Relaxed structures: Sr2Mg6Sn3

One point defect at a time was put into Sr2Mg6Sn3: Sn-on-Mg antisite (10-fold site); Sn-on-Sr antisite; Mg-on-Sn antisite. The perfect cell has 33 atoms. Its lattice was held, and the atoms relaxed.

Sr2Mg6Sn3 (P31m), relaxed in r2SCAN:
{"group": "P31m", "cell": {"a": 8.683, "c": 4.753}, "sites": [["Mg", "3c", 0, 0.1979, 0.0003], ["Mg", "3c", 0, 0.712, 0.5001], ["Sn", "3c", 0, 0.3778, 0.5001], ["Sr", "2b", "1/3", "2/3", 0.9992]]}

Sr2Mg6Sn3 (P31m), relaxed in PBEsol:
{"group": "P31m", "cell": {"a": 8.613, "c": 4.711}, "sites": [["Mg", "3c", 0, 0.1988, 0.0002], ["Mg", "3c", 0, 0.7159, 0.5002], ["Sn", "3c", 0, 0.3818, 0.5], ["Sr", "2b", "1/3", "2/3", 0.9994]]}

Sr2Mg6Sn3 (P31m), relaxed in r2SCAN+rVV10:
{"group": "P31m", "cell": {"a": 8.652, "c": 4.734}, "sites": [["Mg", "3c", 0, 0.1983, 0.0002], ["Mg", "3c", 0, 0.7127, 0.5002], ["Sn", "3c", 0, 0.3787, 0.5001], ["Sr", "2b", "1/3", "2/3", 0.9992]]}

A neutral Sn-on-Mg antisite (10-fold site) in Sr2Mg6Sn3 (P31m), 33-atom cell, relaxed in r2SCAN:
33
Lattice="8.6825 0 4.7534 -4.3413 7.5193 4.7534 -4.3413 -7.5193 4.7534" pbc="T T T"
Sn -1.613 -2.844 2.378
Sn 3.313 0 2.41
Sn -1.613 2.844 2.378
Sr -0.018 -5.046 4.777
Mg -0.876 -1.489 4.769
Mg 1.679 0 4.786
Mg -0.876 1.489 4.769
Sr -0.018 5.046 4.777
Sn 2.736 -4.685 7.126
Sn -1.641 -2.864 7.125
Mg 1.258 -2.19 7.136
Sn -5.371 0 7.1
Sn 3.285 0 7.128
Mg 6.168 0 7.137
Mg 1.258 2.19 7.136
Sn -1.641 2.864 7.125
Sn 2.736 4.685 7.126
Mg -3.083 -5.343 7.207
Mg -2.472 0 7.164
Mg -3.083 5.343 7.207
Mg 3.454 -6.024 9.507
Sr 0.008 -4.998 9.504
Sr 4.347 -2.509 9.496
Mg -0.867 -1.492 9.486
Sn -7.071 0 9.512
Mg 1.681 0 9.474
Mg -0.867 1.492 9.486
Sr 4.347 2.509 9.496
Sr 0.008 4.998 9.504
Mg 3.454 6.024 9.507
Mg 1.266 -2.182 11.803
Mg -2.47 0 11.839
Mg 1.266 2.182 11.803

A neutral Sn-on-Mg antisite (10-fold site) in Sr2Mg6Sn3 (P31m), 33-atom cell, relaxed in PBEsol:
33
Lattice="8.6127 0 4.7108 -4.3063 7.4588 4.7108 -4.3063 -7.4588 4.7108" pbc="T T T"
Sn -1.622 -2.853 2.359
Sn 3.325 0 2.392
Sn -1.622 2.853 2.359
Sr -0.022 -5.007 4.73
Mg -0.87 -1.484 4.726
Mg 1.676 0 4.74
Mg -0.87 1.484 4.726
Sr -0.022 5.007 4.73
Sn -5.286 0 7.029
Mg -3.078 -5.335 7.129
Sn 2.691 -4.618 7.061
Sn -1.646 -2.871 7.062
Mg 1.23 -2.142 7.069
Mg -2.413 0 7.09
Sn 3.294 0 7.065
Mg 6.157 0 7.078
Mg 1.23 2.142 7.069
Sn -1.646 2.871 7.062
Sn 2.691 4.618 7.061
Mg -3.078 5.335 7.129
Mg 3.423 -5.969 9.424
Sr 0.006 -4.956 9.421
Sr 4.311 -2.493 9.411
Mg -0.863 -1.486 9.401
Sn -6.999 0 9.424
Mg 1.677 0 9.392
Mg -0.863 1.486 9.401
Sr 4.311 2.493 9.411
Sr 0.006 4.956 9.421
Mg 3.423 5.969 9.424
Mg 1.236 -2.127 11.715
Mg -2.413 0 11.738
Mg 1.236 2.127 11.715

A neutral Sn-on-Mg antisite (10-fold site) in Sr2Mg6Sn3 (P31m), 33-atom cell, relaxed in r2SCAN+rVV10:
33
Lattice="8.6518 0 4.7341 -4.3259 7.4927 4.7341 -4.3259 -7.4927 4.7341" pbc="T T T"
Sn -1.612 -2.84 2.368
Sn 3.306 0 2.401
Sn -1.612 2.84 2.368
Sr -0.018 -5.027 4.755
Mg -0.874 -1.485 4.75
Mg 1.676 0 4.767
Mg -0.874 1.485 4.75
Sr -0.018 5.027 4.755
Sn 2.721 -4.663 7.098
Sn -1.638 -2.861 7.097
Mg 1.252 -2.178 7.106
Sn -5.344 0 7.071
Mg -2.457 0 7.131
Sn 3.281 0 7.1
Mg 6.152 0 7.112
Mg 1.252 2.178 7.106
Sn -1.638 2.861 7.097
Sn 2.721 4.663 7.098
Mg -3.076 -5.33 7.176
Mg -3.076 5.33 7.176
Mg -0.864 -1.488 9.448
Mg 1.678 0 9.436
Mg -0.864 1.488 9.448
Mg 3.442 -6.001 9.469
Sr 0.008 -4.981 9.465
Sr 4.332 -2.5 9.457
Sn -7.042 0 9.472
Sr 4.332 2.5 9.457
Sr 0.008 4.981 9.465
Mg 3.442 6.001 9.469
Mg 1.258 -2.168 11.757
Mg -2.458 0 11.79
Mg 1.258 2.168 11.757

A neutral Sn-on-Sr antisite in Sr2Mg6Sn3 (P31m), 33-atom cell, relaxed in r2SCAN:
{"group": "R3", "cell": {"a": 15.039, "c": 14.26}, "sites": [["Mg", "9b", 0.0946, 0.5701, 0.4993], ["Mg", "9b", 0.0954, 0.8575, 0.5012], ["Mg", "9b", 0.0955, 0.8609, 0.1699], ["Mg", "9b", 0.1277, 0.7278, 0.3336], ["Mg", "9b", 0.1309, 0.7333, 0.0035], ["Mg", "9b", 0.1406, 0.7295, 0.6687], ["Sn", "3a", 0, 0, 0.951], ["Sn", "9b", 0.2056, 0.0806, 0.831], ["Sn", "9b", 0.2058, 0.458, 0.1689], ["Sn", "9b", 0.2059, 0.4572, 0.8384], ["Sr", "3a", 0, 0, 0.3354], ["Sr", "3a", 0, 0, 0.665], ["Sr", "9b", 0, 0.333, 0.6684]]}

A neutral Sn-on-Sr antisite in Sr2Mg6Sn3 (P31m), 33-atom cell, relaxed in PBEsol:
{"group": "R3", "cell": {"a": 14.918, "c": 14.132}, "sites": [["Mg", "9b", 0.0926, 0.571, 0.4994], ["Mg", "9b", 0.0936, 0.572, 0.1674], ["Mg", "9b", 0.0945, 0.8578, 0.1696], ["Mg", "9b", 0.1282, 0.7282, 0.3336], ["Mg", "9b", 0.132, 0.7338, 0.0029], ["Mg", "9b", 0.1407, 0.7288, 0.6678], ["Sn", "3a", 0, 0, 0.9613], ["Sn", "9b", 0.2039, 0.0776, 0.831], ["Sn", "9b", 0.2051, 0.46, 0.1689], ["Sn", "9b", 0.2059, 0.4605, 0.8371], ["Sr", "3a", 0, 0, 0.3358], ["Sr", "3a", 0, 0, 0.6657], ["Sr", "9b", 0.0006, 0.3335, 0.668]]}

A neutral Sn-on-Sr antisite in Sr2Mg6Sn3 (P31m), 33-atom cell, relaxed in r2SCAN+rVV10:
{"group": "R3", "cell": {"a": 14.985, "c": 14.202}, "sites": [["Mg", "9b", 0.0943, 0.5704, 0.4994], ["Mg", "9b", 0.0952, 0.5714, 0.1679], ["Mg", "9b", 0.0954, 0.8604, 0.1697], ["Mg", "9b", 0.128, 0.728, 0.3336], ["Mg", "9b", 0.1311, 0.7333, 0.0033], ["Mg", "9b", 0.1407, 0.7294, 0.6685], ["Sn", "3a", 0, 0, 0.9536], ["Sn", "9b", 0.2054, 0.0798, 0.8311], ["Sn", "9b", 0.2056, 0.4584, 0.1689], ["Sn", "9b", 0.2058, 0.4577, 0.8381], ["Sr", "3a", 0, 0, 0.3352], ["Sr", "3a", 0, 0, 0.665], ["Sr", "9b", 0.0002, 0.3331, 0.6683]]}

A neutral Mg-on-Sn antisite in Sr2Mg6Sn3 (P31m), 33-atom cell, relaxed in r2SCAN:
33
Lattice="8.6825 0 4.7534 -4.3413 7.5193 4.7534 -4.3413 -7.5193 4.7534" pbc="T T T"
Sn -1.681 -2.858 2.38
Mg 3.395 0 2.372
Sn -1.681 2.858 2.38
Mg -0.877 -1.489 4.746
Mg 1.718 0 4.745
Mg -0.877 1.489 4.746
Sr 4.346 -2.56 4.808
Sr 4.346 2.56 4.808
Mg -3.132 -5.385 7.123
Sn 2.684 -4.667 7.143
Sn -1.625 -2.88 7.12
Mg 1.243 -2.155 7.149
Sn -5.4 0 7.131
Mg -2.474 0 7.113
Sn 3.265 0 7.132
Mg 6.175 0 7.145
Mg 1.243 2.155 7.149
Sn -1.625 2.88 7.12
Sn 2.684 4.667 7.143
Mg -3.132 5.385 7.123
Sr -4.325 -2.553 9.436
Sr -4.325 2.553 9.436
Mg 3.483 -6.022 9.531
Sr 4.328 -2.501 9.507
Mg -0.876 -1.492 9.494
Mg -6.964 0 9.513
Mg 1.706 0 9.515
Mg -0.876 1.492 9.494
Sr 4.328 2.501 9.507
Mg 3.483 6.022 9.531
Mg 1.23 -2.146 11.871
Mg -2.334 0 11.899
Mg 1.23 2.146 11.871

A neutral Mg-on-Sn antisite in Sr2Mg6Sn3 (P31m), 33-atom cell, relaxed in PBEsol:
33
Lattice="8.6127 0 4.7108 -4.3063 7.4588 4.7108 -4.3063 -7.4588 4.7108" pbc="T T T"
Sn -1.688 -2.867 2.362
Mg 3.43 0 2.35
Sn -1.688 2.867 2.362
Mg -0.876 -1.482 4.707
Mg 1.713 0 4.695
Mg -0.876 1.482 4.707
Sr 4.313 -2.543 4.773
Sr 4.313 2.543 4.773
Mg -2.421 0 7.048
Mg -3.124 -5.379 7.064
Sn 2.633 -4.601 7.077
Sn -1.629 -2.901 7.054
Mg 1.212 -2.104 7.077
Sn -5.319 0 7.07
Sn 3.276 0 7.065
Mg 6.16 0 7.082
Mg 1.212 2.104 7.077
Sn -1.629 2.901 7.054
Sn 2.633 4.601 7.077
Mg -3.124 5.379 7.064
Sr -4.288 -2.541 9.342
Sr -4.288 2.541 9.342
Mg 3.45 -5.966 9.448
Sr 4.292 -2.482 9.422
Mg -0.873 -1.488 9.404
Mg -6.9 0 9.435
Mg 1.699 0 9.43
Mg -0.873 1.488 9.404
Sr 4.292 2.482 9.422
Mg 3.45 5.966 9.448
Mg 1.195 -2.095 11.768
Mg -2.258 0 11.794
Mg 1.195 2.095 11.768

A neutral Mg-on-Sn antisite in Sr2Mg6Sn3 (P31m), 33-atom cell, relaxed in r2SCAN+rVV10:
33
Lattice="8.6518 0 4.7341 -4.3259 7.4927 4.7341 -4.3259 -7.4927 4.7341" pbc="T T T"
Sn -1.679 -2.857 2.37
Mg 3.396 0 2.364
Sn -1.679 2.857 2.37
Mg -0.874 -1.485 4.725
Mg 1.715 0 4.726
Mg -0.874 1.485 4.725
Sr 4.332 -2.553 4.791
Sr 4.332 2.553 4.791
Mg -3.123 -5.369 7.095
Sn 2.663 -4.643 7.114
Sn -1.622 -2.877 7.089
Mg 1.235 -2.14 7.117
Sn -5.373 0 7.103
Mg -2.461 0 7.081
Sn 3.263 0 7.102
Mg 6.16 0 7.117
Mg 1.235 2.14 7.117
Sn -1.622 2.877 7.089
Sn 2.663 4.643 7.114
Mg -3.123 5.369 7.095
Sr -4.311 -2.548 9.395
Sr -4.311 2.548 9.395
Mg 3.47 -5.998 9.494
Sr 4.314 -2.493 9.468
Mg -0.876 -1.488 9.455
Mg -6.939 0 9.475
Mg 1.701 0 9.477
Mg -0.876 1.488 9.455
Sr 4.314 2.493 9.468
Mg 3.47 5.998 9.494
Mg 1.219 -2.131 11.824
Mg 1.219 2.131 11.824
Mg -2.309 0 11.854
